Relaxed structures: CdZn2S3

In CdZn2S3, a fraction x of the Zn atoms was replaced by Mg. Every composition used one cell of 12 atoms with 4 of these sites, and the atoms and the lattice relaxed.

CdZn2S3 (Cm), relaxed in PBEsol (VASP):
{"group": "Cm", "cell": {"a": 6.725, "b": 3.885, "c": 9.905, "beta": 103.11}, "sites": [["Cd", "2a", 0.002, 0, 0.0054], ["S", "2a", 0.0283, 0.5, 0.5827], ["S", "2a", 0.0875, 0, 0.2656], ["S", "2a", 0.2991, 0, 0.8969], ["Zn", "2a", 0.2201, 0, 0.6575], ["Zn", "2a", 0.4462, 0, 0.3418]]}

CdMg2S3 (Cm), relaxed in PBEsol (VASP):
{"group": "Cm", "cell": {"a": 7.03, "b": 4.06, "c": 10.059, "beta": 103.47}, "sites": [["Cd", "2a", 0.0004, 0, 0.0014], ["Mg", "2a", 0.2199, 0, 0.6595], ["Mg", "2a", 0.4449, 0, 0.3346], ["S", "2a", 0.0283, 0.5, 0.5847], ["S", "2a", 0.0867, 0, 0.2599], ["S", "2a", 0.3032, 0, 0.9099]]}
